Relaxed structures: Mg

One point defect at a time was put into pure Mg: Mg vacancy; Mg interstitial. The perfect cell has 36 atoms. Its lattice was held, and the atoms relaxed.

A neutral Mg vacancy in Mg (P63/mmc), 36-atom cell, relaxed in PBEsol (VASP):
{"group": "P-6m2", "cell": {"a": 9.541, "c": 10.275}, "sites": [["Mg", "1b", 0, 0, 0.5], ["Mg", "1c", "1/3", "2/3", 0], ["Mg", "1d", "1/3", "2/3", 0.5], ["Mg", "1e", "2/3", "1/3", 0], ["Mg", "1f", "2/3", "1/3", 0.5], ["Mg", "6l", 0.332, 0.0005, 0], ["Mg", "6m", 0.0005, 0.334, 0.5], ["Mg", "6n", 0.1101, 0.2201, 0.2478], ["Mg", "6n", 0.1108, 0.5554, 0.2503], ["Mg", "6n", 0.4442, 0.2221, 0.2502]]}

A neutral Mg interstitial in Mg (P63/mmc), 36-atom cell, relaxed in PBEsol (VASP):
37
Lattice="9.5409 0 0 -4.7705 8.2627 0 0 0 10.275" pbc="T T T"
Mg 3.736 7.024 0.464
Mg 6.261 1.99 1.161
Mg -0.183 7.354 1.161
Mg 3.08 1.894 1.264
Mg 4.861 4.532 1.266
Mg -1.532 4.557 1.269
Mg -3.084 7.296 1.266
Mg -0.118 1.69 1.36
Mg 1.658 4.766 1.36
Mg 2.243 7.886 2.369
Mg 4.647 6.498 3.695
Mg 1.637 0.915 3.832
Mg 4.789 0.907 3.847
Mg 0.064 3.636 3.831
Mg 3.206 3.633 3.832
Mg 6.375 3.698 3.81
Mg -1.605 6.401 3.81
Mg 8.112 1.197 4.234
Mg 1.429 6.148 4.234
Mg 4.773 4.551 6.247
Mg -3.145 7.362 6.247
Mg 3.192 1.83 6.432
Mg -1.543 4.563 6.376
Mg 3.185 7.342 6.418
Mg 6.311 1.85 6.459
Mg -0.037 7.381 6.459
Mg 0.095 1.854 6.571
Mg 1.622 4.499 6.571
Mg 5.054 6.263 8.553
Mg 7.912 0.956 8.935
Mg 6.435 3.648 8.918
Mg -1.532 6.374 8.918
Mg 1.538 6.441 8.935
Mg 1.569 0.834 9.026
Mg 4.725 0.944 8.975
Mg 3.243 3.733 9.026
Mg 0.076 3.628 9.103
